Computed properties of Cd6Sn2S4TeSe3 (Fmm2)

This crystal was built from Pb3SnS2Se2 (Pmm2; itself made from PbSe by substitution) by replacing Pb by Cd, then replacing 25% of the Se by Te in an ordered pattern.

The geometry is from r2SCAN (VASP, 450 eV cutoff) under symmetry constraints. Values from PBEsol (VASP) and the machine-learned potential PET-OMat-S follow a separate relaxation.

Computing times, on virtual CPUs of a shared Intel Xeon server
Method | k-points | One run
r2SCAN (VASP) | 5×5×5 | not given
r2SCAN (GPAW) | 5×5×5 | 27 min on 8 CPUs
PBEsol (VASP) | 5×5×5 | not given
PET-OMat-S | n/a | under 1 s on 1 CPU
One run is the wall time to compute the 16-atom cell from scratch, at fixed geometry with those k-points, plus any analysis of its bands, orbitals and charges, which differs between methods.

The formation energy's elemental references include the S8 molecule. The density of states is a broadened average over interpolated bands, and can be 20% or more from the value at the Fermi level itself.

Method | Formation energy (eV/atom) | Volume per atom (Å³) | Density of states within 0.4 eV of E_F (states/eV per atom)
r2SCAN | −0.559 | 23.25 | 0.11
PBEsol | −0.454 | 22.49 | 0.14
PET-OMat-S | −0.437 | 23.88 | n/a

It has no band gap in r2SCAN.

At 0 K, PET-OMat-S finds it unstable, with imaginary vibration at the zone centre (down to 42i cm⁻¹). Its r2SCAN energy of mixing from Cd3SnS2Se2 and Cd3SnS2Te2 in the Pmm2 structure is +3 meV/atom.

The crystal is orthorhombic, Fmm2 (No. 42), with a = 8.078 Å, b = 11.420 Å, c = 16.131 Å. Its sites are S 4a (0, 0, 0.5002), 4a (0, 0, 0.0048), 8b (1/4, 1/4, 0.1276); Te 4a (0, 0, 0.7493); Se 4a (0, 0, 0.2495), 8b (1/4, 1/4, 0.3712); Sn 8c (0, 0.2499, 0.0037); Cd 8c (0, 0.2426, 0.2440), 8d (0.241, 0, 0.3815), 8d (0.242, 0, 0.1201).